Relaxed structures: In3As2Sb

In In3As2Sb, every As atom was replaced by N or P. Each began in the structure of In3As2Sb, and the atoms and the lattice relaxed within its symmetry.

In3As2Sb (I-4m2), relaxed in WC (SIESTA):
{"group": "I-4m2", "cell": {"a": 4.433, "c": 18.706}, "sites": [["As", "4f", 0, 0.5, 0.5794], ["In", "2a", 0, 0, 0], ["In", "4e", 0, 0, 0.341], ["Sb", "2c", 0, 0.5, 0.25]]}

In3N2Sb (I-4m2), relaxed in WC (SIESTA):
{"group": "I-4m2", "cell": {"a": 3.798, "c": 17.675}, "sites": [["In", "2a", 0, 0, 0], ["In", "4e", 0, 0, 0.3688], ["N", "4f", 0, 0.5, 0.5661], ["Sb", "2c", 0, 0.5, 0.25]]}

In3P2Sb (I-4m2), relaxed in WC (SIESTA):
{"group": "I-4m2", "cell": {"a": 4.331, "c": 18.327}, "sites": [["In", "2a", 0, 0, 0], ["In", "4e", 0, 0, 0.3448], ["P", "4f", 0, 0.5, 0.5775], ["Sb", "2c", 0, 0.5, 0.25]]}

In3P2Sb (I-4m2), held on the lattice of In3As2Sb, relaxed in WC (SIESTA):
{"group": "I-4m2", "cell": {"a": 4.433, "c": 18.706}, "sites": [["In", "2a", 0, 0, 0], ["In", "4e", 0, 0, 0.3446], ["P", "4f", 0, 0.5, 0.5775], ["Sb", "2c", 0, 0.5, 0.25]]}
